Relaxed structures: Mn5Fe

In Mn5Fe, every Mn atom was replaced by Ti, Cr, Cu or Re. Each began in the structure of Mn5Fe, and the atoms and the lattice relaxed within its symmetry.

Mn5Fe (Cmmm), spin-polarized, relaxed in HSE06:
{"group": "Cmmm", "cell": {"a": 4.083, "b": 11.886, "c": 4.069}, "sites": [["Fe", "2c", 0, 0.5, 0.5], ["Mn", "2a", 0, 0, 0], ["Mn", "4i", 0, 0.3413, 0], ["Mn", "4j", 0, 0.1588, 0.5]]}

Mn5Fe (Cmmm), spin-polarized, relaxed in HSE12s:
{"group": "Cmmm", "cell": {"a": 4.032, "b": 12.792, "c": 4.227}, "sites": [["Fe", "2c", 0, 0.5, 0.5], ["Mn", "2a", 0, 0, 0], ["Mn", "4i", 0, 0.3364, 0], ["Mn", "4j", 0, 0.1602, 0.5]]}

Ti5Fe (Cmmm), relaxed in PBEsol:
{"group": "Cmmm", "cell": {"a": 4.455, "b": 13.661, "c": 2.994}, "sites": [["Fe", "2c", 0, 0.5, 0.5], ["Ti", "2a", 0, 0, 0], ["Ti", "4i", 0, 0.3601, 0], ["Ti", "4j", 0, 0.1796, 0.5]]}

Ti5Fe (Cmmm), relaxed in HSE06:
{"group": "Cmmm", "cell": {"a": 4.47, "b": 13.958, "c": 2.998}, "sites": [["Fe", "2c", 0, 0.5, 0.5], ["Ti", "2a", 0, 0, 0], ["Ti", "4i", 0, 0.362, 0], ["Ti", "4j", 0, 0.1837, 0.5]]}

Ti5Fe (Cmmm), relaxed in HSE12s:
{"group": "Cmmm", "cell": {"a": 4.47, "b": 13.971, "c": 3.005}, "sites": [["Fe", "2c", 0, 0.5, 0.5], ["Ti", "2a", 0, 0, 0], ["Ti", "4i", 0, 0.3613, 0], ["Ti", "4j", 0, 0.1835, 0.5]]}

Cr5Fe (Cmmm), spin-polarized, relaxed in r2SCAN (doubtful):
{"group": "Cmmm", "cell": {"a": 4.123, "b": 12.358, "c": 2.945}, "sites": [["Cr", "2a", 0, 0, 0], ["Cr", "4i", 0, 0.3351, 0], ["Cr", "4j", 0, 0.1643, 0.5], ["Fe", "2c", 0, 0.5, 0.5]]}

Cu5Fe (Cmmm), spin-polarized, relaxed in HSE06:
{"group": "Cmmm", "cell": {"a": 3.664, "b": 11.232, "c": 3.608}, "sites": [["Cu", "2a", 0, 0, 0], ["Cu", "4i", 0, 0.331, 0], ["Cu", "4j", 0, 0.168, 0.5], ["Fe", "2c", 0, 0.5, 0.5]]}

Cu5Fe (Cmmm), spin-polarized, relaxed in HSE12s:
{"group": "Cmmm", "cell": {"a": 3.676, "b": 11.36, "c": 3.645}, "sites": [["Cu", "2a", 0, 0, 0], ["Cu", "4i", 0, 0.33, 0], ["Cu", "4j", 0, 0.1689, 0.5], ["Fe", "2c", 0, 0.5, 0.5]]}

Re5Fe (Cmmm), spin-polarized, relaxed in PBEsol (doubtful: two programs disagree under PBEsol):
{"group": "Cmmm", "cell": {"a": 3.814, "b": 11.446, "c": 3.817}, "sites": [["Fe", "2c", 0, 0.5, 0.5], ["Re", "2a", 0, 0, 0], ["Re", "4i", 0, 0.3383, 0], ["Re", "4j", 0, 0.1615, 0.5]]}

Re5Fe (Cmmm), held on the lattice of Mn5Fe, relaxed in r2SCAN (doubtful: two programs disagree under PBEsol):
{"group": "Cmmm", "cell": {"a": 3.773, "b": 10.928, "c": 3.775}, "sites": [["Fe", "2c", 0, 0.5, 0.5], ["Re", "2a", 0, 0, 0], ["Re", "4i", 0, 0.3381, 0], ["Re", "4j", 0, 0.1613, 0.5]]}

Re5Fe (Cmmm), held on the lattice of Mn5Fe, relaxed in PBEsol (doubtful: two programs disagree under PBEsol):
{"group": "Cmmm", "cell": {"a": 3.495, "b": 10.573, "c": 3.433}, "sites": [["Fe", "2c", 0, 0.5, 0.5], ["Re", "2a", 0, 0, 0], ["Re", "4i", 0, 0.3383, 0], ["Re", "4j", 0, 0.1612, 0.5]]}

Re5Fe (Cmmm), held on the lattice of Mn5Fe, relaxed in HSE06:
{"group": "Cmmm", "cell": {"a": 4.09, "b": 11.894, "c": 4.06}, "sites": [["Fe", "2c", 0, 0.5, 0.5], ["Re", "2a", 0, 0, 0], ["Re", "4i", 0, 0.3394, 0], ["Re", "4j", 0, 0.1759, 0.5]]}

Re5Fe (Cmmm), held on the lattice of Mn5Fe, relaxed in HSE12s:
{"group": "Cmmm", "cell": {"a": 4.283, "b": 11.936, "c": 4.261}, "sites": [["Fe", "2c", 0, 0.5, 0.5], ["Re", "2a", 0, 0, 0], ["Re", "4i", 0, 0.3148, 0], ["Re", "4j", 0, 0.1867, 0.5]]}
